Crystal record: YScGa2 (Amm2)

This crystal was modelled from ScGe (Cmcm) by replacing 50% of the Sc by Y in an ordered pattern, then replacing Ge by Ga.

The geometry is from r2SCAN (our DFT code, 500 eV cutoff) under symmetry constraints. Values from the hybrid HSE06 (our DFT code), PBEsol (our DFT code) and the machine-learned potential SevenNet-0 follow a separate relaxation.

Computing times, on virtual CPUs of a shared AMD EPYC server
Method | k-points | One run
r2SCAN (our DFT code) | 10×10×10 | 90 s on 1 CPU
PBEsol (our DFT code) | 10×10×10 | 72 s on 1 CPU
r2SCAN+SOC (our DFT code) | 10×10×10 | 91 s on 2 CPUs
MS-B86bl (VASP) | 10×10×10 | not given
HSE06 (our DFT code) | 8×8×8 | 70 s on 4 CPUs
SevenNet-0 | n/a | under 1 s on 1 CPU
One run is the wall time to compute the 4-atom cell from scratch, at fixed geometry with those k-points, plus any analysis of its bands, orbitals and charges, which differs between methods.

HSE06 tends to make a metal's bands too wide and its moments too large, so a GGA is often nearer to measurement. The density of states is a broadened average over interpolated bands, and can be 20% or more from the value at the Fermi level itself.

The crystal is orthorhombic (Amm2). Its primitive cell in JSON:
{"lattice_angstrom": [[0.0, 0.0, 3.9783], [2.0955, 5.2718, 0.0], [-2.0955, 5.2718, 0.0]], "species": ["Sc", "Y", "Ga", "Ga"], "fractional": [[0.25, 0.1348, 0.1348], [0.75, 0.8594, 0.8594], [0.25, 0.4263, 0.4263], [0.75, 0.5795, 0.5795]]}

Property | Method and value
Formation energy (eV/atom) | r2SCAN gives −0.721, HSE06 gives −0.711, PBEsol gives −0.653, SevenNet-0 gives −0.641
Volume per atom (Å³) | r2SCAN gives 21.97, HSE06 gives 22.14, PBEsol gives 21.33, SevenNet-0 gives 22.20
Bulk modulus (GPa) | HSE06 gives 75, PBEsol gives 77, SevenNet-0 gives 67
Density of states at E_F (states/eV per atom) | r2SCAN gives 0.72, HSE06 gives 0.58, PBEsol gives 0.84
Shear modulus (GPa) | HSE06 gives 51, PBEsol gives 45, SevenNet-0 gives 16
Debye temperature from elasticity (K) | HSE06 gives 371, PBEsol gives 346, SevenNet-0 gives 211

It has no band gap in r2SCAN, and the states at the Fermi level are mainly Sc d, Y d and Ga p. It has none in HSE06 either. TM in the program VASP has no result, as its relaxation didn't settle in 14 steps.

At 0 K, r2SCAN finds no imaginary vibration at the zone centre.